Relaxed structures: BaLuAgS3

Biaxial strain was applied to BaLuAgS3 in the (001) plane. Positive strain is tensile. The atoms and the rest of the lattice relaxed, so that the only stress is the imposed one.

BaLuAgS3 (Cmcm), relaxed in r2SCAN (VASP):
{"group": "Cmcm", "cell": {"a": 4.08, "b": 13.686, "c": 10.225}, "sites": [["Ag", "4c", 0, 0.4659, 0.75], ["Ba", "4c", 0, 0.2541, 0.25], ["Lu", "4a", 0, 0, 0], ["S", "4c", 0, 0.0743, 0.75], ["S", "8f", 0, 0.3681, 0.5458]]}

BaLuAgS3 (Cmcm), relaxed in PBEsol (VASP):
{"group": "Cmcm", "cell": {"a": 4.023, "b": 13.47, "c": 10.063}, "sites": [["Ag", "4c", 0, 0.4671, 0.25], ["Ba", "4c", 0, 0.2531, 0.75], ["Lu", "4a", 0, 0, 0], ["S", "4c", 0, 0.0759, 0.25], ["S", "8f", 0, 0.3664, 0.0462]]}

BaLuAgS3 (Cmcm), -1% biaxial strain in the (001) plane, relaxed in r2SCAN (VASP):
{"group": "Cmcm", "cell": {"a": 4.039, "b": 13.55, "c": 10.279}, "sites": [["Ag", "4c", 0, 0.4641, 0.75], ["Ba", "4c", 0, 0.2539, 0.25], ["Lu", "4a", 0, 0, 0], ["S", "4c", 0, 0.074, 0.75], ["S", "8f", 0, 0.3669, 0.5457]]}

BaLuAgS3 (Cmcm), -1% biaxial strain in the (001) plane, relaxed in PBEsol (VASP):
{"group": "Cmcm", "cell": {"a": 3.985, "b": 13.346, "c": 10.112}, "sites": [["Ag", "4c", 0, 0.4653, 0.75], ["Ba", "4c", 0, 0.253, 0.25], ["Lu", "4a", 0, 0, 0], ["S", "4c", 0, 0.0756, 0.75], ["S", "8f", 0, 0.3652, 0.5461]]}

BaLuAgS3 (Cmcm), -0.5% biaxial strain in the (001) plane, relaxed in r2SCAN (VASP):
{"group": "Cmcm", "cell": {"a": 4.059, "b": 13.618, "c": 10.252}, "sites": [["Ag", "4c", 0, 0.465, 0.75], ["Ba", "4c", 0, 0.254, 0.25], ["Lu", "4a", 0, 0, 0], ["S", "4c", 0, 0.0742, 0.75], ["S", "8f", 0, 0.3675, 0.5457]]}

BaLuAgS3 (Cmcm), -0.5% biaxial strain in the (001) plane, relaxed in PBEsol (VASP):
{"group": "Cmcm", "cell": {"a": 4.005, "b": 13.413, "c": 10.084}, "sites": [["Ag", "4c", 0, 0.4663, 0.25], ["Ba", "4c", 0, 0.253, 0.75], ["Lu", "4a", 0, 0, 0], ["S", "4c", 0, 0.0758, 0.25], ["S", "8f", 0, 0.3658, 0.0462]]}

BaLuAgS3 (Cmcm), +0.5% biaxial strain in the (001) plane, relaxed in r2SCAN (VASP):
{"group": "Cmcm", "cell": {"a": 4.1, "b": 13.755, "c": 10.195}, "sites": [["Ag", "4c", 0, 0.4669, 0.75], ["Ba", "4c", 0, 0.2541, 0.25], ["Lu", "4a", 0, 0, 0], ["S", "4c", 0, 0.0745, 0.75], ["S", "8f", 0, 0.3687, 0.5458]]}

BaLuAgS3 (Cmcm), +0.5% biaxial strain in the (001) plane, relaxed in PBEsol (VASP):
{"group": "Cmcm", "cell": {"a": 4.045, "b": 13.548, "c": 10.034}, "sites": [["Ag", "4c", 0, 0.4682, 0.75], ["Ba", "4c", 0, 0.2531, 0.25], ["Lu", "4a", 0, 0, 0], ["S", "4c", 0, 0.0761, 0.75], ["S", "8f", 0, 0.3671, 0.5464]]}

BaLuAgS3 (Cmcm), +1% biaxial strain in the (001) plane, relaxed in r2SCAN (VASP):
{"group": "Cmcm", "cell": {"a": 4.121, "b": 13.823, "c": 10.171}, "sites": [["Ag", "4c", 0, 0.4678, 0.25], ["Ba", "4c", 0, 0.2543, 0.75], ["Lu", "4a", 0, 0, 0], ["S", "4c", 0, 0.0746, 0.25], ["S", "8f", 0, 0.3692, 0.0459]]}

BaLuAgS3 (Cmcm), +1% biaxial strain in the (001) plane, relaxed in PBEsol (VASP):
{"group": "Cmcm", "cell": {"a": 4.065, "b": 13.615, "c": 10.008}, "sites": [["Ag", "4c", 0, 0.4691, 0.25], ["Ba", "4c", 0, 0.2532, 0.75], ["Lu", "4a", 0, 0, 0], ["S", "4c", 0, 0.0763, 0.25], ["S", "8f", 0, 0.3677, 0.0465]]}

BaLuAgS3 (Cmcm), +1% biaxial strain in the (001) plane, other dimensions held, relaxed in r2SCAN (VASP):
{"group": "Cmcm", "cell": {"a": 4.121, "b": 13.823, "c": 10.225}, "sites": [["Ag", "4c", 0, 0.4673, 0.25], ["Ba", "4c", 0, 0.2545, 0.75], ["Lu", "4a", 0, 0, 0], ["S", "4c", 0, 0.0743, 0.25], ["S", "8f", 0, 0.3694, 0.0461]]}

BaLuAgS3 (Cmcm), +1% biaxial strain in the (001) plane, other dimensions held, relaxed in PBEsol (VASP):
{"group": "Cmcm", "cell": {"a": 4.065, "b": 13.615, "c": 10.068}, "sites": [["Ag", "4c", 0, 0.4686, 0.25], ["Ba", "4c", 0, 0.2533, 0.75], ["Lu", "4a", 0, 0, 0], ["S", "4c", 0, 0.0759, 0.25], ["S", "8f", 0, 0.3679, 0.0467]]}
